Hexagonal Zr4CrAlN2 from first principles

The starting structure is that of Zr2AlN (P6_3/mmc), with 1/2 of the Al replaced by Cr in one ordered arrangement.

How was it computed?
We optimised the atoms and lattice with plane-wave PBEsol in Quantum ESPRESSO, keeping the symmetry. We then ran the hybrid HSE06 (VASP) on the result. For comparison we relaxed it with the machine-learned potential MACE-MPA-0 and r2SCAN (VASP).

Computing times, on virtual CPUs of a shared Intel Xeon server
Method | k-points | One run
PBEsol (Quantum ESPRESSO) | 13×13×3 | 3.6 min on 8 CPUs
r2SCAN (VASP) | 13×13×3 | not given
r2SCAN-L (VASP) | 13×13×3 | not given
HSE06 (VASP) | 14×14×4 | not given
RPA@r2SCAN (VASP) | n/a | not given
MACE-MPA-0 | n/a | under 1 s on 1 CPU
One run is the wall time to compute the 8-atom cell from scratch, at fixed geometry with those k-points, plus any analysis of its bands, orbitals and charges, which differs between methods. HSE06 (VASP) takes its exact exchange from every second k-point along each axis. The RPA's time for a cell covers about twenty starts of its program, on the primitive cell and several k-meshes, which count as one run.

The properties listed below are for a state without spin. Of similar compositions that were left so, about one in seven turned out to have a magnetic state that lies lower, so the missing moment may come from the set-up. HSE06 tends to make a metal's bands too wide and its moments too large, so a GGA is often nearer to measurement. The density of states is a broadened average over interpolated bands, and can be 20% or more from the value at the Fermi level itself.

Where are the atoms?
data_Zr4CrAlN2
_symmetry_space_group_name_H-M 'P-6m2'
_symmetry_Int_Tables_number 187
_cell_length_a 3.181
_cell_length_b 3.181
_cell_length_c 14.032
_cell_angle_alpha 90
_cell_angle_beta 90
_cell_angle_gamma 120
loop_
_atom_site_label
_atom_site_fract_x
_atom_site_fract_y
_atom_site_fract_z
N1 0 0 0.2568
Al1 0.6667 0.3333 0
Cr1 0.3333 0.6667 0.5
Zr1 0.6667 0.3333 0.3522
Zr2 0.3333 0.6667 0.1658

What does the calculation predict?
Formation energy (eV/atom): PBEsol gives −0.897, MACE-MPA-0 gives −0.836, r2SCAN gives −0.873
Volume per atom (Å³): PBEsol gives 15.37, MACE-MPA-0 gives 16.26, r2SCAN gives 15.74
Bulk modulus (GPa): MACE-MPA-0 gives 94
Density of states at E_F (states/eV per atom): PBEsol gives 1.24, HSE06 gives 0.49, r2SCAN gives 0.99

It has no band gap in PBEsol, and the states at the Fermi level are mainly Cr d and Zr d. It has none in HSE06 either. PBEsol+DMFT in the program w2dynamics has no result, as its moments came out too far above those with which the cell was relaxed.

What is known of its stability?
At 0 K, MACE-MPA-0 finds no imaginary vibration in a supercell of 32 atoms. The RPA's numerical error is about 5 meV per atom in a crystal with a clear gap and 15 in one without, or at times three times that, so it doesn't resolve smaller differences. Its formation energies count from magnetic elements whose own energies can be 0.1 to 0.2 eV per atom off. In RPA@r2SCAN (VASP), at the PBEsol geometry and so with some strain energy, this crystal's formation energy from the elements is −0.863 eV/atom.